Magnetic moments of TlCrOF3 (P21)

The starting structure is that of LiVOF3 (P21), with V replaced by Cr, and Li replaced by Tl.

VASP relaxed the atoms and the lattice in PBE+U, with PBE PAW potentials (O, F, Cr_pv, Tl_d), a 520 eV cutoff, Gaussian smearing of 0.05 eV, U = 3.7 eV on Cr d and 4×4×3 k-points along the computed cell's own vectors. r2SCAN was run once at that geometry, with no U, from the same starting spins. Its potential for Cr has the 3p shell in the core. The spins are collinear and spin–orbit coupling is left out, so no moment has an orbital part. An atom's moment is the part within a sphere round it, so the atoms' moments needn't add up to the cell's. In a test, such moments on V to Ni lay typically 0.2 to 0.4 μB from measured ordered moments. In a test, a search of spin orders like the one below ended with antiparallel spins for three in four known antiferromagnets, and with parallel ones for seven in eight ferromagnets.

Computing times, on virtual CPUs of a shared server
Method | k-points | Work | Runs | Total CPU time
PBE+U (VASP) | 4×4×3 | 1 cell of 12 atoms, relaxed | 8 | 2.8 h
r2SCAN (VASP) | 4×4×3 | 1 cell of 12 atoms, fixed geometry | 1 | 37 min
A total includes any relaxation, mostly from another method's geometry, and further runs for band edges, spin states, other properties or references, whose cells and meshes can differ.

The atoms moved far, or the cell changed much in shape, as it relaxed. So its bonds may not be those of the starting structure. The PBE+U formation energy is against the pure elements, each relaxed by the same method but with no U on Cr. It includes the fitted corrections of Wang et al. (2021) that the Materials Project uses: −0.687 eV for each O, −0.462 eV for each F and −1.999 eV for each Cr. In a test on known compounds, such values lay typically 0.05 eV per atom from measured enthalpies, and over 0.18 in one case of ten. It doesn't show whether the crystal is stable against other compounds.

The crystal is monoclinic, P21 (No. 4), with a = 5.214 Å, b = 5.212 Å, c = 6.808 Å, β = 90.4°. These and the sites are of the conventional cell, and the computed one has 12 atoms.

Element | Site | Position | Spin moment in PBE+U (μB) | Spin moment in r2SCAN (μB)
O | 2a | 0.5580, 0.7422, 0.0493 | −0.32 | −0.34
F | 2a | 0.7299, 0.1127, 0.2756 | 0.00 | 0.01
F | 2a | 0.0526, 0.8618, 0.0365 | −0.02 | 0.00
F | 2a | 0.2383, 0.4944, 0.2759 | 0.00 | 0.02
Cr | 2a | 0.2785, 0.5584, 0.0014 | 2.37 | 2.31
Tl | 2a | 0.2504, 0.0991, 0.5728 | −0.01 | 0.00

Net spin moment of the 12-atom cell: PBE+U gives 4.00 μB, r2SCAN gives 4.00 μB
Formation energy: PBE+U gives −2.344 eV/atom
Volume: PBE+U gives 15.42 Å³ per atom

In PBE+U the state given has parallel spins, and a gap at the computed k-points. Its spins started with sizes of 4 μB on Cr. The crystal was first relaxed from a start with parallel spins, and two other patterns of signs were then tried at that geometry. The first state is the one given. The nearest other had antiparallel spins that cancel, and lay within 1 meV per atom of Cr of it, above or below. So small a difference leaves the true order open. The relaxation kept the symmetry of the atoms and their starting spins. Any distortions of under 0.02 Å were then averaged out.